Relaxed structures from a DFT study of interstitial Si in Ta3N5 (Cmcm)

They can include metastable forms and reference structures, such as a clean host or a free molecule. Learned potentials proposed many of the starting structures, and made any amorphous part.

A periodic cell (N50SiTa30, charge +4), relaxed in DD-RSH-CAM:
81
Lattice="0 -10.2616 0 0 0 10.2984 -9.6807 -5.1308 0" pbc="T T T"
Ta -7.763 -11.733 0.579
Ta -3.847 -11.729 0.569
Ta -9.67 -6.481 0.615
Ta -1.944 -6.483 0.622
Ta -5.804 -6.432 0.637
N -5.807 -12.312 0.736
N -9.673 -12.23 0.774
N -7.782 -7.132 0.78
N -3.843 -7.119 0.776
N -1.947 -1.977 0.778
Si -5.812 -9.192 1.078
N -9.669 -14.898 1.215
N -7.383 -9.823 1.198
N -4.242 -9.824 1.196
N -5.812 -4.643 1.246
N -1.965 -4.638 1.214
N -5.81 -7.923 2.311
Ta -9.654 -13.387 2.581
N -7.736 -12.672 2.579
N -1.885 -7.576 2.579
Ta -5.82 -3.118 2.588
Ta -1.986 -3.125 2.582
N -3.893 -2.412 2.586
N -0.062 -2.44 2.59
Ta -7.901 -8.229 2.66
Ta -3.732 -8.231 2.661
N -7.87 -9.778 3.931
N -3.734 -9.777 3.933
N -0.009 -9.77 3.943
N -1.918 -4.64 3.942
N -5.81 -4.646 3.957
N -7.705 -7.079 4.293
N -3.919 -7.081 4.293
N -5.816 -12.253 4.406
N -0.013 -7.102 4.396
N -1.935 -1.972 4.398
Ta -7.763 -11.643 4.529
Ta -3.861 -11.648 4.525
Ta -1.918 -6.47 4.549
Ta -0.026 -1.343 4.544
Ta -5.812 -6.439 4.649
Ta -7.73 -8.902 5.751
Ta -3.879 -8.903 5.753
Ta -0.017 -8.86 5.767
Ta -5.809 -3.683 5.771
Ta -1.916 -3.731 5.77
N -7.753 -13.388 5.917
N -9.642 -8.255 5.924
N -5.805 -8.257 5.923
N -1.966 -8.258 5.931
N -3.856 -3.124 5.911
N -7.678 -10.724 6.361
N -3.953 -10.724 6.361
N -5.805 -5.606 6.405
N -1.942 -5.592 6.366
N -0.006 -0.46 6.366
N -5.802 -12.959 7.729
N -9.679 -12.927 7.721
Ta -7.748 -12.238 7.7
Ta -3.844 -12.238 7.694
Ta -5.8 -7.099 7.737
Ta -1.888 -7.101 7.708
N -1.925 -2.667 7.715
Ta -0.027 -1.97 7.7
N -7.709 -7.848 7.785
N -3.9 -7.844 7.785
N -7.92 -10.744 9.089
N -3.681 -10.743 9.087
N -9.649 -5.609 9.081
N -5.81 -5.649 9.114
N -1.944 -5.608 9.08
N -7.734 -13.38 9.534
Ta -7.876 -8.868 9.542
Ta -3.747 -8.87 9.541
N -1.89 -8.279 9.539
N -3.878 -3.119 9.528
N -0.045 -3.149 9.535
Ta -9.663 -14.03 9.679
N -5.805 -8.44 9.743
Ta -1.959 -3.77 9.679
Ta -5.812 -3.724 9.657

A periodic cell (N50SiTa30, charge +3, net moment 1 μB), relaxed in DD-RSH-CAM:
81
Lattice="0 -10.2616 0 0 0 10.2984 -9.6807 -5.1308 0" pbc="T T T"
Ta -7.73 -11.634 0.645
Ta -3.886 -11.623 0.607
Ta -9.677 -6.474 0.607
Ta -5.787 -6.488 0.602
Ta -1.943 -6.5 0.645
N -0.002 -7.1 0.743
N -5.808 -12.239 0.759
N -7.744 -7.09 0.758
N -3.874 -7.105 0.762
N -1.935 -1.96 0.758
N -7.699 -9.763 1.236
N -3.889 -9.775 1.209
N -0.004 -9.76 1.208
N -5.803 -4.646 1.211
N -1.982 -4.632 1.237
Ta -3.882 -8.264 2.547
Ta -0.014 -8.253 2.511
Ta -7.738 -8.186 2.499
Ta -5.823 -3.133 2.545
Ta -1.959 -3.058 2.5
N -7.734 -12.703 2.582
N -5.825 -7.576 2.571
N -1.954 -7.581 2.586
N -3.864 -2.433 2.563
N -0.004 -2.344 2.57
Si 0 -5.262 3.46
N -8.134 -9.786 3.943
N -3.853 -9.767 3.947
N -1.545 -4.655 3.941
N -5.814 -4.638 3.946
N -9.668 -14.841 3.969
N 0 -6.857 4.258
N -5.759 -12.217 4.369
N -7.761 -7.154 4.385
N -3.926 -7.082 4.373
N -1.927 -2.025 4.381
Ta -3.831 -11.623 4.526
Ta -5.85 -6.493 4.527
Ta -0.001 -1.361 4.506
Ta -7.603 -11.723 4.665
Ta -2.079 -6.595 4.663
Ta -9.68 -14.061 5.801
Ta -3.905 -8.911 5.787
Ta -5.774 -3.779 5.782
Ta -1.926 -3.7 5.849
N -7.751 -13.358 5.875
Ta -7.752 -8.83 5.851
N -5.813 -8.282 5.902
N -9.676 -8.203 5.94
N -1.917 -8.23 5.869
N -3.859 -3.147 5.902
N -7.579 -10.706 6.374
N -3.845 -10.741 6.371
N -5.844 -5.609 6.369
N -2.094 -5.577 6.371
N -0.007 -0.448 6.388
N -5.804 -12.957 7.716
N -9.672 -12.907 7.723
Ta -3.879 -12.26 7.739
N -7.736 -7.834 7.716
N -3.858 -7.822 7.708
Ta -5.77 -7.13 7.739
N -1.93 -2.71 7.718
Ta -7.725 -12.231 7.774
Ta -9.666 -7.124 7.757
Ta -1.924 -7.097 7.776
N -7.761 -10.729 9.098
N -3.87 -10.735 9.073
N -9.675 -5.587 9.075
N -5.791 -5.604 9.074
N -1.905 -5.598 9.098
N -7.734 -13.391 9.533
N -9.674 -8.261 9.537
N -5.806 -8.273 9.525
N -1.937 -8.261 9.529
N -3.864 -3.142 9.532
Ta -9.678 -13.988 9.661
Ta -7.739 -8.882 9.685
Ta -3.878 -8.883 9.672
Ta -5.799 -3.749 9.67
Ta -1.937 -3.748 9.684

A periodic cell (N50SiTa30, charge +2), relaxed in DD-RSH-CAM:
81
Lattice="0 -10.2616 0 0 0 10.2984 -9.6807 -5.1308 0" pbc="T T T"
Ta -3.878 -11.617 0.607
Ta -5.794 -6.483 0.605
Ta -1.934 -6.492 0.648
Ta -9.678 -6.445 0.625
Ta -7.735 -11.627 0.65
N -0.002 -7.132 0.66
N -5.805 -12.235 0.759
N -7.748 -7.085 0.768
N -3.876 -7.103 0.765
N -1.934 -1.956 0.764
N -7.666 -9.756 1.224
N -3.89 -9.771 1.217
N -0.001 -9.736 1.213
N -5.803 -4.643 1.218
N -2.006 -4.625 1.225
Ta -7.746 -8.196 2.509
Ta -0.016 -8.163 2.521
Ta -1.953 -3.068 2.51
N -7.728 -12.677 2.585
Ta -3.882 -8.249 2.554
N -5.828 -7.581 2.576
N -1.959 -7.567 2.586
Ta -5.825 -3.119 2.551
N -3.864 -2.436 2.568
N -0.006 -2.336 2.57
Si 0 -5.362 3.3
N -8.142 -9.813 3.938
N -3.855 -9.768 3.948
N -1.545 -4.683 3.931
N -5.821 -4.637 3.946
N -9.67 -14.836 3.955
N -0.001 -6.91 4.344
N -5.767 -12.222 4.38
N -7.762 -7.15 4.38
N -3.92 -7.08 4.38
N -1.927 -2.023 4.379
Ta -3.838 -11.626 4.525
Ta -9.68 -6.475 4.499
Ta -5.847 -6.491 4.53
Ta -7.626 -11.706 4.689
Ta -2.062 -6.574 4.691
Ta -9.679 -14.041 5.771
Ta -3.907 -8.906 5.786
Ta -7.763 -8.845 5.824
Ta -5.769 -3.773 5.784
Ta -1.907 -3.711 5.821
N -7.738 -13.367 5.905
N -5.821 -8.283 5.9
N -9.675 -8.21 5.936
N -1.929 -8.24 5.896
N -3.849 -3.15 5.901
N -7.59 -10.706 6.399
N -3.849 -10.741 6.37
N -5.835 -5.609 6.37
N -2.082 -5.576 6.395
N 0 -0.44 6.377
N -5.789 -12.96 7.722
N -9.673 -12.901 7.732
Ta -3.866 -12.263 7.733
N -7.74 -7.835 7.71
N -3.872 -7.825 7.711
Ta -5.78 -7.133 7.735
N -1.926 -2.713 7.714
Ta -7.721 -12.249 7.785
Ta -9.663 -7.123 7.757
Ta -1.929 -7.115 7.785
N -7.758 -10.732 9.1
N -3.87 -10.735 9.074
N -9.676 -5.597 9.078
N -5.788 -5.604 9.077
N -1.913 -5.6 9.101
N -7.722 -13.403 9.532
N -9.672 -8.267 9.536
N -5.811 -8.266 9.527
N -1.952 -8.272 9.526
N -3.86 -3.136 9.536
Ta -7.743 -8.882 9.685
Ta -3.886 -8.884 9.68
Ta 0.001 -8.85 9.651
Ta -5.792 -3.748 9.675
Ta -1.933 -3.745 9.679

A periodic cell (N50SiTa30), relaxed in DD-RSH-CAM:
81
Lattice="0 -10.2616 0 0 0 10.2984 -9.6807 -5.1308 0" pbc="T T T"
Ta -7.771 -11.602 0.588
Ta -3.852 -11.641 0.605
Ta -5.815 -6.546 0.638
Ta -1.927 -6.524 0.626
Ta -0.016 -1.39 0.59
N -5.819 -12.185 0.741
N -7.775 -7.158 0.699
N -0.003 -7.137 0.727
N -1.94 -2.009 0.745
N -3.874 -7.114 0.79
N -7.809 -9.767 1.195
N -3.818 -9.8 1.2
N -0.027 -9.797 1.19
N -1.939 -4.666 1.211
N -5.847 -4.624 1.245
Ta -9.629 -13.387 2.566
Ta -5.881 -13.148 2.559
N -7.793 -12.412 2.561
Ta -7.778 -8.282 2.568
Ta -3.869 -8.295 2.562
N -5.801 -7.806 2.567
N -1.876 -7.581 2.565
Si -7.118 -5.08 2.57
Ta -1.948 -3.129 2.565
N -3.858 -2.402 2.568
N -0.019 -2.426 2.568
N -7.829 -9.768 3.938
N -3.814 -9.802 3.937
N -0.034 -9.8 3.943
N -1.93 -4.668 3.923
N -5.85 -4.64 3.897
N -3.872 -7.118 4.344
N -5.825 -12.195 4.389
N -7.768 -7.162 4.434
N -0.002 -7.142 4.406
N -1.942 -2.011 4.391
Ta -7.774 -11.598 4.549
Ta -3.86 -11.645 4.527
Ta -5.808 -6.557 4.523
Ta -1.929 -6.525 4.512
Ta -0.018 -1.39 4.54
Ta -7.761 -8.874 5.782
Ta -3.862 -8.908 5.759
Ta -0.002 -8.904 5.764
Ta -5.813 -3.778 5.768
Ta -1.95 -3.786 5.755
N -7.738 -13.43 5.92
N -5.796 -8.277 5.893
N -1.938 -8.296 5.914
N -3.886 -3.168 5.899
N -0.018 -3.177 5.934
N -3.886 -10.752 6.368
N -7.721 -10.737 6.377
N -5.8 -5.629 6.351
N -1.949 -5.631 6.356
N -0.007 -0.497 6.367
N -5.804 -12.995 7.718
Ta -7.736 -12.28 7.719
Ta -3.862 -12.277 7.715
N -7.734 -7.822 7.716
N -3.871 -7.844 7.721
N 0.001 -7.828 7.718
Ta -1.927 -7.151 7.718
Ta -5.788 -7.145 7.721
N -1.955 -2.703 7.715
Ta -0.008 -2.025 7.716
N -7.755 -10.734 9.048
N -3.876 -10.749 9.064
N -5.799 -5.63 9.094
N -1.94 -5.629 9.075
N -0.011 -0.494 9.06
N -7.737 -13.424 9.517
N -5.799 -8.278 9.545
N -1.939 -8.293 9.525
N -3.885 -3.166 9.533
N -0.019 -3.17 9.502
Ta -7.758 -8.875 9.655
Ta -3.867 -8.901 9.67
Ta -0.008 -8.903 9.665
Ta -5.81 -3.774 9.654
Ta -1.95 -3.784 9.673

A periodic cell (N50SiTa30, charge +1, net moment 1 μB), relaxed in DD-RSH-CAM:
81
Lattice="0 -10.2616 0 0 0 10.2984 -9.6807 -5.1308 0" pbc="T T T"
Ta -7.732 -11.622 0.642
Ta -3.875 -11.617 0.611
Ta -5.796 -6.491 0.607
Ta -1.934 -6.493 0.643
Ta -9.676 -6.448 0.619
N -9.676 -12.259 0.662
N -5.807 -12.236 0.759
N -7.749 -7.084 0.761
N -3.87 -7.1 0.768
N -1.938 -1.956 0.759
N -7.672 -9.754 1.226
N -3.884 -9.772 1.218
N -0.003 -9.737 1.212
N -5.797 -4.645 1.218
N -2.002 -4.623 1.233
Ta -7.751 -8.193 2.512
Ta -0.007 -8.162 2.515
Ta -1.948 -3.064 2.517
N -7.723 -12.679 2.579
Ta -3.882 -8.246 2.556
N -5.825 -7.586 2.569
N -1.948 -7.559 2.584
Ta -5.817 -3.118 2.558
N -3.867 -2.433 2.569
N -0.009 -2.333 2.562
Si -9.679 -10.492 3.302
N -9.672 -14.836 3.949
N -8.132 -9.813 3.938
N -3.846 -9.763 3.947
N -1.546 -4.682 3.936
N -5.826 -4.64 3.944
N -9.669 -12.041 4.34
N -5.767 -12.224 4.383
N -7.761 -7.145 4.375
N -3.914 -7.076 4.371
N -1.929 -2.017 4.382
Ta -3.828 -11.615 4.529
Ta -9.675 -6.479 4.501
Ta -5.845 -6.502 4.523
Ta -7.621 -11.702 4.691
Ta -2.057 -6.59 4.688
Ta -9.679 -14.043 5.765
Ta -3.906 -8.894 5.793
Ta -7.759 -8.833 5.824
Ta -5.772 -3.78 5.782
Ta -1.905 -3.709 5.815
N -7.734 -13.369 5.907
N -5.822 -8.283 5.896
N -1.921 -8.241 5.9
N -3.854 -3.155 5.906
N -0.006 -3.076 5.941
N -7.599 -10.702 6.399
N -3.853 -10.738 6.373
N -5.83 -5.616 6.369
N -2.078 -5.579 6.394
N 0 -0.44 6.378
N -5.793 -12.964 7.721
N -9.672 -12.905 7.739
Ta -3.873 -12.263 7.729
N -7.75 -7.84 7.723
N -3.87 -7.827 7.728
Ta -5.788 -7.142 7.727
N -1.936 -2.716 7.724
Ta -7.729 -12.25 7.78
Ta -9.666 -7.128 7.752
Ta -1.937 -7.121 7.78
N -7.75 -10.727 9.095
N -3.872 -10.735 9.077
N -9.677 -5.596 9.074
N -5.801 -5.609 9.077
N -1.918 -5.599 9.098
N -7.723 -13.402 9.532
N -5.81 -8.267 9.542
N -1.947 -8.27 9.541
N -3.867 -3.138 9.534
N -0.001 -3.133 9.539
Ta -0.006 -8.852 9.646
Ta -7.744 -8.873 9.678
Ta -3.889 -8.878 9.674
Ta -5.795 -3.751 9.676
Ta -1.935 -3.742 9.678

A periodic cell (N50SiTa30, charge +1, net moment 1 μB), relaxed in DD-RSH-CAM:
81
Lattice="0 -10.2616 0 0 0 10.2984 -9.6807 -5.1308 0" pbc="T T T"
Ta -7.767 -11.613 0.607
Ta -3.845 -11.633 0.599
Ta -5.792 -6.584 0.554
Ta -1.925 -6.512 0.615
Ta -0.015 -1.387 0.585
N -7.76 -7.135 0.707
N -0.004 -7.125 0.744
N -1.938 -2 0.746
N -5.809 -12.218 0.754
N -3.867 -7.115 0.769
N -7.767 -9.767 1.204
N -3.848 -9.791 1.203
N -0.038 -9.792 1.19
N -1.939 -4.66 1.21
N -5.969 -4.653 1.265
Ta -9.68 -13.387 2.565
Ta -5.813 -13.19 2.558
N -7.773 -12.538 2.565
Ta -3.875 -8.271 2.562
Ta -7.77 -8.249 2.567
N -5.803 -7.649 2.568
N -1.912 -7.575 2.564
Si -7.221 -5.121 2.569
Ta -1.931 -3.133 2.566
N -3.851 -2.415 2.567
N -0.011 -2.441 2.567
N -7.775 -9.767 3.932
N -3.842 -9.792 3.935
N -0.033 -9.795 3.94
N -5.988 -4.666 3.878
N -1.931 -4.662 3.926
N -5.812 -12.226 4.378
N -7.753 -7.132 4.424
N -3.865 -7.117 4.364
N -0.003 -7.129 4.389
N -1.939 -2.001 4.389
Ta -7.766 -11.612 4.53
Ta -3.851 -11.637 4.533
Ta -1.926 -6.513 4.523
Ta -0.016 -1.388 4.549
Ta -5.786 -6.596 4.604
Ta -7.766 -8.892 5.775
Ta -3.845 -8.912 5.767
Ta -0.001 -8.902 5.763
Ta -5.825 -3.766 5.766
Ta -1.95 -3.776 5.759
N -7.742 -13.415 5.914
N -5.793 -8.274 5.902
N -1.932 -8.293 5.913
N -3.89 -3.168 5.897
N -0.01 -3.173 5.925
N -3.878 -10.756 6.369
N -7.732 -10.742 6.367
N -5.756 -5.615 6.364
N -1.945 -5.624 6.357
N -0.005 -0.494 6.366
N -9.678 -12.961 7.718
N -5.812 -13.012 7.717
Ta -7.743 -12.281 7.72
Ta -3.859 -12.29 7.715
N -7.729 -7.816 7.717
N -3.863 -7.846 7.72
Ta -9.676 -7.153 7.716
Ta -5.781 -7.147 7.722
Ta -1.923 -7.145 7.717
N -1.951 -2.704 7.715
N -3.868 -10.753 9.064
N -7.755 -10.741 9.061
N -5.765 -5.616 9.077
N -1.938 -5.624 9.073
N -0.001 -0.492 9.061
N -7.74 -13.41 9.524
N -5.796 -8.274 9.537
N -1.933 -8.291 9.525
N -3.89 -3.167 9.536
N -0.013 -3.169 9.509
Ta -7.765 -8.889 9.659
Ta -3.85 -8.904 9.662
Ta -0.006 -8.901 9.663
Ta -5.82 -3.763 9.657
Ta -1.951 -3.777 9.67
